Relaxed structures: ZrMoRu2N2

Hydrostatic pressure was applied to ZrMoRu2N2. The atoms and the lattice relaxed at each pressure.

ZrMoRu2N2 (P4mm), at 2 GPa, relaxed in LDA (VASP):
{"group": "P4mm", "cell": {"a": 2.958, "c": 8.365}, "sites": [["Mo", "1a", 0, 0, 0.1396], ["N", "1a", 0, 0, 0.3711], ["N", "1b", 0.5, 0.5, 0.6187], ["Ru", "1a", 0, 0, 0.6377], ["Ru", "1b", 0.5, 0.5, 0.359], ["Zr", "1b", 0.5, 0.5, 0.8739]]}

ZrMoRu2N2 (P4mm), at 4 GPa, relaxed in LDA (VASP):
{"group": "P4mm", "cell": {"a": 2.952, "c": 8.338}, "sites": [["Mo", "1a", 0, 0, 0.1392], ["N", "1a", 0, 0, 0.3714], ["N", "1b", 0.5, 0.5, 0.6184], ["Ru", "1a", 0, 0, 0.6379], ["Ru", "1b", 0.5, 0.5, 0.3588], ["Zr", "1b", 0.5, 0.5, 0.8743]]}

ZrMoRu2N2 (P4mm), at 6 GPa, relaxed in LDA (VASP):
{"group": "P4mm", "cell": {"a": 2.946, "c": 8.311}, "sites": [["Mo", "1a", 0, 0, 0.1387], ["N", "1a", 0, 0, 0.3718], ["N", "1b", 0.5, 0.5, 0.6181], ["Ru", "1a", 0, 0, 0.6381], ["Ru", "1b", 0.5, 0.5, 0.3586], ["Zr", "1b", 0.5, 0.5, 0.8747]]}

ZrMoRu2N2 (P4mm), at 8 GPa, relaxed in LDA (VASP) (doubtful):
{"group": "P4mm", "cell": {"a": 2.94, "c": 8.286}, "sites": [["Mo", "1a", 0, 0, 0.1383], ["N", "1a", 0, 0, 0.372], ["N", "1b", 0.5, 0.5, 0.6178], ["Ru", "1a", 0, 0, 0.6383], ["Ru", "1b", 0.5, 0.5, 0.3584], ["Zr", "1b", 0.5, 0.5, 0.8751]]}
